Relaxed structures: Ba2Sn2Se3Te3

In Ba2Sn2Se3Te3 at 2 GPa, every Sn atom was replaced by Ti or Hf. Each began in the structure of Ba2Sn2Se3Te3, and the atoms and the lattice relaxed at 2 GPa within its symmetry.

Ba2Sn2Se3Te3 (P-6m2), at 2 GPa, relaxed in PBE (VASP):
{"group": "P-6m2", "cell": {"a": 7.282, "c": 6.913}, "sites": [["Ba", "1d", "1/3", "2/3", 0.5], ["Ba", "1e", "2/3", "1/3", 0], ["Se", "3k", 0.3561, 0.1781, 0.5], ["Sn", "2g", 0, 0, 0.2747], ["Te", "3j", 0.1852, 0.3705, 0]]}
